Relaxed structures: ZrO2

In ZrO2, one O atom in 16 was replaced by N, F or Cl. All runs used one cell of 24 atoms, in which the atoms and the lattice relaxed.

ZrO2 (P42/mnm), relaxed in r2SCAN+D3(BJ):
{"group": "P4_2/mnm", "cell": {"a": 4.855, "c": 3.253}, "sites": [["O", "4f", 0.1943, 0.8057, 0.5], ["Zr", "2a", 0, 0, 0]]}

N substituting for O in ZrO2 (P42/mnm), 1 in 16, spin-polarized, relaxed in r2SCAN:
{"group": "Imm2", "cell": {"a": 6.881, "b": 13.054, "c": 6.938}, "sites": [["N", "2a", 0, 0, 0.8029], ["O", "2a", 0, 0, 0.1924], ["O", "2b", 0, 0.5, 0.1947], ["O", "2b", 0, 0.5, 0.8052], ["O", "4d", 0, 0.2509, 0.8066], ["O", "4d", 0, 0.2537, 0.1977], ["O", "8e", 0.194, 0.1255, 0.4955], ["O", "8e", 0.1951, 0.3757, 0.5006], ["Zr", "2a", 0, 0, 0.4921], ["Zr", "2b", 0, 0.5, 0.5002], ["Zr", "4d", 0, 0.1269, 0.0066], ["Zr", "4d", 0, 0.2497, 0.5031], ["Zr", "4d", 0, 0.3755, 0.9999]]}

N substituting for O in ZrO2 (P42/mnm), 1 in 16, spin-polarized, relaxed in r2SCAN+D3(BJ):
{"group": "Imm2", "cell": {"a": 6.863, "b": 13.037, "c": 6.919}, "sites": [["N", "2a", 0, 0, 0.197], ["O", "2a", 0, 0, 0.8075], ["O", "2b", 0, 0.5, 0.195], ["O", "2b", 0, 0.5, 0.8053], ["O", "4d", 0, 0.2509, 0.1934], ["O", "4d", 0, 0.2538, 0.8022], ["O", "8e", 0.1941, 0.1255, 0.5045], ["O", "8e", 0.1952, 0.3757, 0.4994], ["Zr", "2a", 0, 0, 0.5078], ["Zr", "2b", 0, 0.5, 0.4999], ["Zr", "4d", 0, 0.1269, 0.9933], ["Zr", "4d", 0, 0.2497, 0.4968], ["Zr", "4d", 0, 0.3755, 0.0001]]}

F substituting for O in ZrO2 (P42/mnm), 1 in 16, relaxed in r2SCAN:
{"group": "Imm2", "cell": {"a": 6.874, "b": 13.049, "c": 6.963}, "sites": [["F", "2a", 0, 0, 0.2002], ["O", "2a", 0, 0, 0.8157], ["O", "2b", 0, 0.5, 0.1975], ["O", "2b", 0, 0.5, 0.8023], ["O", "4d", 0, 0.2503, 0.1939], ["O", "4d", 0, 0.2516, 0.8007], ["O", "8e", 0.1928, 0.1235, 0.4997], ["O", "8e", 0.1964, 0.3753, 0.5011], ["Zr", "2a", 0, 0, 0.526], ["Zr", "2b", 0, 0.5, 0.5011], ["Zr", "4d", 0, 0.135, 0.989], ["Zr", "4d", 0, 0.2501, 0.4934], ["Zr", "4d", 0, 0.3784, 0]]}

F substituting for O in ZrO2 (P42/mnm), 1 in 16, relaxed in r2SCAN+D3(BJ):
{"group": "Imm2", "cell": {"a": 6.857, "b": 13.032, "c": 6.943}, "sites": [["F", "2a", 0, 0, 0.2003], ["O", "2a", 0, 0, 0.8158], ["O", "2b", 0, 0.5, 0.1975], ["O", "2b", 0, 0.5, 0.8022], ["O", "4d", 0, 0.2505, 0.194], ["O", "4d", 0, 0.2516, 0.8006], ["O", "8e", 0.1929, 0.1235, 0.4994], ["O", "8e", 0.1965, 0.3753, 0.5014], ["Zr", "2a", 0, 0, 0.5257], ["Zr", "2b", 0, 0.5, 0.5011], ["Zr", "4d", 0, 0.1348, 0.9892], ["Zr", "4d", 0, 0.2501, 0.4936], ["Zr", "4d", 0, 0.3784, 0.9999]]}

Cl substituting for O in ZrO2 (P42/mnm), 1 in 16, relaxed in r2SCAN:
{"group": "Imm2", "cell": {"a": 6.842, "b": 13.135, "c": 7.136}, "sites": [["Cl", "2a", 0, 0, 0.2124], ["O", "2a", 0, 0, 0.8344], ["O", "2b", 0, 0.5, 0.2003], ["O", "2b", 0, 0.5, 0.8012], ["O", "4d", 0, 0.2464, 0.1884], ["O", "4d", 0, 0.2646, 0.7915], ["O", "8e", 0.1931, 0.1246, 0.5215], ["O", "8e", 0.1946, 0.3735, 0.4852], ["Zr", "2a", 0, 0, 0.558], ["Zr", "2b", 0, 0.5, 0.501], ["Zr", "4d", 0, 0.1443, 0.9664], ["Zr", "4d", 0, 0.2494, 0.4833], ["Zr", "4d", 0, 0.3807, 0.0034]]}

Cl substituting for O in ZrO2 (P42/mnm), 1 in 16, relaxed in PBEsol:
{"group": "Imm2", "cell": {"a": 6.816, "b": 13.063, "c": 7.103}, "sites": [["Cl", "2a", 0, 0, 0.2119], ["O", "2a", 0, 0, 0.8352], ["O", "2b", 0, 0.5, 0.201], ["O", "2b", 0, 0.5, 0.8018], ["O", "4d", 0, 0.2461, 0.188], ["O", "4d", 0, 0.2656, 0.7908], ["O", "8e", 0.1931, 0.1246, 0.5215], ["O", "8e", 0.1948, 0.3737, 0.4853], ["Zr", "2a", 0, 0, 0.5576], ["Zr", "2b", 0, 0.5, 0.5021], ["Zr", "4d", 0, 0.1444, 0.9652], ["Zr", "4d", 0, 0.2494, 0.4834], ["Zr", "4d", 0, 0.3807, 0.0043]]}

Cl substituting for O in ZrO2 (P42/mnm), 1 in 16, relaxed in r2SCAN+D3(BJ):
{"group": "Imm2", "cell": {"a": 6.823, "b": 13.116, "c": 7.115}, "sites": [["Cl", "2a", 0, 0, 0.2122], ["O", "2a", 0, 0, 0.8346], ["O", "2b", 0, 0.5, 0.2006], ["O", "2b", 0, 0.5, 0.8013], ["O", "4d", 0, 0.2463, 0.1883], ["O", "4d", 0, 0.265, 0.791], ["O", "8e", 0.1931, 0.1246, 0.5219], ["O", "8e", 0.1947, 0.3736, 0.4851], ["Zr", "2a", 0, 0, 0.5578], ["Zr", "2b", 0, 0.5, 0.5014], ["Zr", "4d", 0, 0.1443, 0.9657], ["Zr", "4d", 0, 0.2494, 0.4833], ["Zr", "4d", 0, 0.3806, 0.0038]]}
